Relaxed structures: WMoS2Se2

Sheets with different numbers of (100) layers were taken from layered WMoS2Se2, stacked as in the bulk. Indices refer to the conventional cell of the ordered crystal (Cm). Each sheet stands free in vacuum, and its atoms and in-plane lattice relaxed.

WMoS2Se2 (Cm), relaxed in PBE+D3(BJ):
{"group": "Cm", "cell": {"a": 12.588, "b": 3.221, "c": 11.144, "beta": 98.27}, "sites": [["Mo", "2a", 0.4973, 0, 0.2481], ["Mo", "2a", 0.4992, 0, 0.7476], ["S", "2a", 0.1216, 0, 0.1872], ["S", "2a", 0.3709, 0.5, 0.1492], ["S", "2a", 0.3761, 0, 0.3965], ["S", "2a", 0.3767, 0.5, 0.6439], ["Se", "2a", 0.1315, 0.5, 0.942], ["Se", "2a", 0.1368, 0, 0.6879], ["Se", "2a", 0.137, 0.5, 0.435], ["Se", "2a", 0.3616, 0, 0.8933], ["W", "2a", 0.4955, 0.5, 0.0049], ["W", "2a", 0.4998, 0.5, 0.4986]]}

A sheet of WMoS2Se2 (Cm), 1 layer, relaxed in PBE+D3(BJ):
12
Lattice="11.1429 0 0 0 3.222 0 0 0 16.4298" pbc="T T F"
Se 0.946 1.611 6.475
S 9.248 0 6.616
S 3.749 0 6.688
S 6.489 1.611 6.688
W 5.58 0 8.235
W 11.091 0 8.158
Mo 2.809 1.611 8.211
Mo 8.372 1.611 8.191
S 9.286 0 9.731
Se 3.708 0 9.938
Se 0.89 1.611 9.863
Se 6.546 1.611 9.94

A sheet of WMoS2Se2 (Cm), 2 layers, relaxed in PBE+D3(BJ):
24
Lattice="11.1424 0 0 0 3.2214 0 0 0 22.6583" pbc="T T F"
Se 0.949 1.611 6.458
S 9.249 0 6.603
S 3.755 0 6.669
S 6.5 1.611 6.669
W 11.091 0 8.14
W 5.59 0 8.214
Mo 2.816 1.611 8.192
Mo 8.378 1.611 8.18
S 9.291 0 9.721
Se 0.89 1.611 9.836
Se 3.723 0 9.912
Se 6.549 1.611 9.921
Se 1.839 0 12.741
S 7.393 0 12.928
S 4.642 1.611 12.934
S 10.15 1.611 12.858
Mo 9.273 0 14.432
W 0.842 1.611 14.414
Mo 3.709 0 14.461
W 6.48 1.611 14.472
S 10.177 1.611 15.977
Se 1.79 0 16.118
Se 7.444 0 16.177
Se 4.613 1.611 16.183
